Relaxed structures: BaMnGe

Biaxial strain was applied to BaMnGe in the (001) plane. Positive strain is tensile. The atoms and the rest of the lattice relaxed, so that the only stress is the imposed one.

BaMnGe (P4/nmm), spin-polarized, relaxed in PBE (VASP):
{"group": "P4/nmm", "origin": 2, "cell": {"a": 4.329, "c": 9.469}, "sites": [["Ba", "2c", 0.25, 0.25, 0.7097], ["Ge", "2c", 0.25, 0.25, 0.1439], ["Mn", "2a", 0.25, 0.75, 0]]}

BaMnGe (P4/nmm), -0.8% biaxial strain in the (001) plane, spin-polarized, relaxed in PBE (VASP):
{"group": "P4/nmm", "origin": 2, "cell": {"a": 4.294, "c": 9.591}, "sites": [["Ba", "2c", 0.25, 0.25, 0.7098], ["Ge", "2c", 0.25, 0.25, 0.1432], ["Mn", "2a", 0.25, 0.75, 0]]}

BaMnGe (P4/nmm), -1.6% biaxial strain in the (001) plane, spin-polarized, relaxed in PBE (VASP):
{"group": "P4/nmm", "origin": 2, "cell": {"a": 4.26, "c": 9.706}, "sites": [["Ba", "2c", 0.25, 0.25, 0.7096], ["Ge", "2c", 0.25, 0.25, 0.1429], ["Mn", "2a", 0.25, 0.75, 0]]}

BaMnGe (P4/nmm), -2.4% biaxial strain in the (001) plane, spin-polarized, relaxed in PBE (VASP):
{"group": "P4/nmm", "origin": 2, "cell": {"a": 4.225, "c": 9.815}, "sites": [["Ba", "2c", 0.25, 0.25, 0.7092], ["Ge", "2c", 0.25, 0.25, 0.1427], ["Mn", "2a", 0.25, 0.75, 0]]}

BaMnGe (P4/nmm), -2.4% biaxial strain in the (001) plane, other dimensions held, spin-polarized, relaxed in PBE (VASP):
{"group": "P4/nmm", "origin": 2, "cell": {"a": 4.225, "c": 9.467}, "sites": [["Ba", "2c", 0.25, 0.25, 0.7015], ["Ge", "2c", 0.25, 0.25, 0.1484], ["Mn", "2a", 0.25, 0.75, 0]]}
